Relaxed structures: Fe5Co2

The amount of Zn in Fe5Co2 was varied, by putting it in place of one Co atom in cells of 28 and 14 atoms. In each cell the atoms and the lattice relaxed.

Zn substituting for Co in Fe5Co2 (Fmmm), 12.5% Zn, spin-polarized, relaxed in PBE:
28
Lattice="2.8503 4.0224 0.0009 2.8503 -4.0224 -0.0009 0 2.0081 -14.0973" pbc="T T T"
Fe 1.4 2.009 -14.051
Fe 4.301 2.009 -14.051
Co 2.85 -2.013 -12.08
Co 1.425 -0.002 -12.087
Co 4.276 -0.002 -12.087
Co 2.85 2.009 -12.081
Fe 2.85 -0.005 -10.092
Fe 1.427 2.009 -10.08
Fe 4.273 2.009 -10.08
Fe 2.85 4.023 -10.091
Fe 2.85 -2.013 -8.068
Fe 1.426 -0.002 -8.066
Fe 4.274 -0.002 -8.066
Fe 2.85 2.009 -8.07
Fe 2.85 -0.001 -6.042
Fe 1.425 2.009 -6.039
Fe 4.276 2.009 -6.039
Fe 2.85 4.02 -6.045
Fe 1.398 -0.001 -4.052
Fe 4.302 -0.001 -4.052
Fe 2.85 -1.996 -4.006
Fe 2.85 1.993 -4.006
Zn 2.85 0 -2.015
Co 1.425 2.011 -2.001
Co 4.275 2.011 -2.001
Co 2.85 4.022 -2.005
Fe 2.85 -1.997 -0.005
Fe 2.85 1.999 -0.003

Zn substituting for Co in Fe5Co2 (Fmmm), 25% Zn, spin-polarized, relaxed in PBE:
14
Lattice="-2.8629 0 0 0 4.0256 0 0 2.0128 -14.1104" pbc="T T T"
Fe -1.431 2.013 -14.018
Co 0 2.013 -12.078
Co -1.431 4.026 -12.093
Fe -1.431 2.013 -10.082
Fe 0 4.026 -10.102
Fe 0 2.013 -8.078
Fe -1.431 4.026 -8.078
Fe -1.431 2.013 -6.051
Fe 0 4.026 -6.063
Fe -1.431 4.026 -4.101
Fe 0 2.013 -4.008
Co -1.431 2.013 -2.001
Zn 0 4.026 -2.012
Fe 0 2.013 -0.008
